Relaxed structures: CrTaC2

The amount of Mn in CrTaC2 was varied, by putting it in place of one Cr atom in cells of 28 and 16 atoms. In each cell the atoms and the lattice relaxed.

Mn substituting for Cr in CrTaC2 (R-3m), 14.3% Mn, spin-polarized, relaxed in PBEsol (Quantum ESPRESSO):
{"group": "R-3", "cell": {"a": 8.126, "c": 14.275}, "sites": [["C", "6c", 0, 0, 0.2555], ["C", "18f", 0.0471, 0.2379, 0.9235], ["C", "18f", 0.0481, 0.2385, 0.4105], ["Cr", "18f", 0.0477, 0.2369, 0.6665], ["Mn", "3a", 0, 0, 0], ["Ta", "3b", 0, 0, 0.5], ["Ta", "18f", 0.0479, 0.2379, 0.166]]}

Mn substituting for Cr in CrTaC2 (R-3m), 25% Mn, spin-polarized, relaxed in PBEsol (Quantum ESPRESSO):
{"group": "R-3m", "cell": {"a": 6.145, "c": 14.249}, "sites": [["C", "6c", 0, 0, 0.2564], ["C", "18h", 0.0004, 0.5002, 0.7435], ["Cr", "9e", 0, 0.5, 0], ["Mn", "3a", 0, 0, 0], ["Ta", "3b", 0, 0, 0.5], ["Ta", "9d", 0, 0.5, 0.5]]}
